Relaxed structures: Bi2TaSbO8

Biaxial strain was applied to Bi2TaSbO8 in the (010) plane. Positive strain is tensile. Indices refer to the conventional cell of the ordered crystal (Cm). The atoms and the rest of the lattice relaxed, so that the only stress is the imposed one.

Bi2TaSbO8 (Cm), -0.75% biaxial strain in the (010) plane, relaxed in PBEsol (GPAW):
{"group": "Cm", "cell": {"a": 14.857, "b": 3.943, "c": 5.495, "beta": 90.44}, "sites": [["Bi", "2a", 0.1855, 0, 0.8143], ["Bi", "2a", 0.3138, 0.5, 0.3134], ["O", "2a", 0.0253, 0.5, 0.9598], ["O", "2a", 0.0945, 0, 0.273], ["O", "2a", 0.1795, 0.5, 0.5378], ["O", "2a", 0.1983, 0.5, 0.0574], ["O", "2a", 0.303, 0, 0.5649], ["O", "2a", 0.3231, 0, 0.0457], ["O", "2a", 0.4019, 0.5, 0.7677], ["O", "2a", 0.4779, 0, 0.4703], ["Sb", "2a", 0.4136, 0, 0.7814], ["Ta", "2a", 0.0837, 0.5, 0.2809]]}

Bi2TaSbO8 (Cm), +0.75% biaxial strain in the (010) plane, relaxed in PBEsol (GPAW):
{"group": "Cm", "cell": {"a": 15.081, "b": 3.927, "c": 5.578, "beta": 90.44}, "sites": [["Bi", "2a", 0.1895, 0, 0.8153], ["Bi", "2a", 0.3098, 0.5, 0.3164], ["O", "2a", 0.0179, 0.5, 0.9791], ["O", "2a", 0.0963, 0, 0.2686], ["O", "2a", 0.1815, 0.5, 0.5323], ["O", "2a", 0.1959, 0.5, 0.056], ["O", "2a", 0.3054, 0, 0.56], ["O", "2a", 0.3213, 0, 0.0351], ["O", "2a", 0.4005, 0.5, 0.7554], ["O", "2a", 0.485, 0, 0.4877], ["Sb", "2a", 0.4136, 0, 0.7802], ["Ta", "2a", 0.0834, 0.5, 0.2807]]}

Bi2TaSbO8 (Cm), +1.5% biaxial strain in the (010) plane, relaxed in PBEsol (GPAW):
{"group": "Cm", "cell": {"a": 15.194, "b": 3.919, "c": 5.62, "beta": 90.44}, "sites": [["Bi", "2a", 0.1913, 0, 0.8136], ["Bi", "2a", 0.308, 0.5, 0.3158], ["O", "2a", 0.0128, 0.5, 0.9925], ["O", "2a", 0.0971, 0, 0.267], ["O", "2a", 0.1829, 0.5, 0.5291], ["O", "2a", 0.1942, 0.5, 0.0544], ["O", "2a", 0.3071, 0, 0.556], ["O", "2a", 0.32, 0, 0.0285], ["O", "2a", 0.4, 0.5, 0.7501], ["O", "2a", 0.4898, 0, 0.4997], ["Sb", "2a", 0.4135, 0, 0.7793], ["Ta", "2a", 0.0833, 0.5, 0.2807]]}

Bi2TaSbO8 (Cm), +1.5% biaxial strain in the (010) plane, other dimensions held, relaxed in PBEsol (GPAW):
{"group": "Cm", "cell": {"a": 15.194, "b": 3.935, "c": 5.62, "beta": 90.44}, "sites": [["Bi", "2a", 0.1914, 0, 0.8154], ["Bi", "2a", 0.308, 0.5, 0.3178], ["O", "2a", 0.0121, 0.5, 0.9941], ["O", "2a", 0.097, 0, 0.2657], ["O", "2a", 0.1831, 0.5, 0.5288], ["O", "2a", 0.1941, 0.5, 0.0538], ["O", "2a", 0.3071, 0, 0.5551], ["O", "2a", 0.3198, 0, 0.0278], ["O", "2a", 0.3998, 0.5, 0.7478], ["O", "2a", 0.4906, 0, 0.5011], ["Sb", "2a", 0.4134, 0, 0.7789], ["Ta", "2a", 0.0835, 0.5, 0.2805]]}
